Relaxed structures: Ge2PBr

In a sheet of strained Ge2PBr, one P atom in 8 was replaced by C or Si. All runs used one cell of 32 atoms, in which the atoms relaxed at a fixed lattice.

C substituting for P in a sheet of Ge2PBr, under +2% of biaxial strain in its plane, 1 in 8, spin-polarized, relaxed in PBEsol (GPAW):
32
Lattice="-4.505 7.6097 0 -4.505 -7.6097 0 0 0 21.5234" pbc="T T F"
Br -6.589 -3.715 6.587
Br -2.084 -0.09 6.587
Br -6.476 0.103 6.694
Br -6.476 3.702 6.694
Ge -5.185 -5.707 7.834
Ge -5.212 -1.9 7.901
Ge -5.212 5.705 7.901
Ge -5.557 1.902 8.429
Ge -3.771 0.003 9.503
Ge -3.771 3.802 9.503
Ge -3.714 -4.04 9.552
Ge -8.219 0.236 9.552
P -2.344 -1.984 9.71
P -6.848 -1.821 9.71
P -2.262 1.902 9.698
C -7.011 1.902 9.817
P -4.658 0.044 11.726
Ge -6.268 1.902 11.711
P -4.658 3.761 11.726
P -4.577 -3.809 11.781
P -0.072 0.004 11.781
Ge -6.079 -1.909 11.962
Ge -1.574 -1.896 11.962
Ge -1.556 1.902 11.991
Ge -2.972 -3.851 13.62
Ge -7.477 0.047 13.62
Ge -3.068 0.022 13.595
Ge -3.068 3.783 13.595
Br -4.358 -5.707 14.93
Br -4.333 -1.9 14.895
Br -4.38 1.902 14.915
Br -4.333 5.705 14.895

Si substituting for P in a sheet of Ge2PBr, under +2% of biaxial strain in its plane, 1 in 8, relaxed in PBEsol (GPAW):
32
Lattice="-4.505 7.6097 0 -4.505 -7.6097 0 0 0 21.5234" pbc="T T F"
Br -6.613 -0.015 6.542
Br -6.613 3.82 6.542
Br -6.584 -3.802 6.575
Br -2.079 -0.002 6.575
Ge -5.243 1.902 7.702
Ge -5.251 -5.707 7.859
Ge -5.228 -1.964 7.908
Ge -5.228 5.769 7.908
Ge -3.805 -3.773 9.523
Ge -8.31 -0.032 9.523
Ge -3.872 0.02 9.541
Ge -3.872 3.785 9.541
Si -6.797 1.902 9.642
P -6.859 -1.936 9.744
P -2.354 -1.869 9.744
P -2.37 1.902 9.723
P -4.61 -3.805 11.782
P -4.586 0.004 11.84
P -0.105 0 11.782
P -4.586 3.801 11.84
Ge -6.09 -1.898 12.015
Ge -1.585 -1.906 12.015
Ge -6.085 1.902 11.953
Ge -1.604 1.902 11.997
Ge -2.994 -3.834 13.634
Ge -7.499 0.029 13.634
Ge -2.989 -0.016 13.714
Ge -2.989 3.82 13.714
Br -4.346 -5.707 14.951
Br -4.353 -1.925 14.958
Br -4.308 1.902 14.996
Br -4.353 5.73 14.958
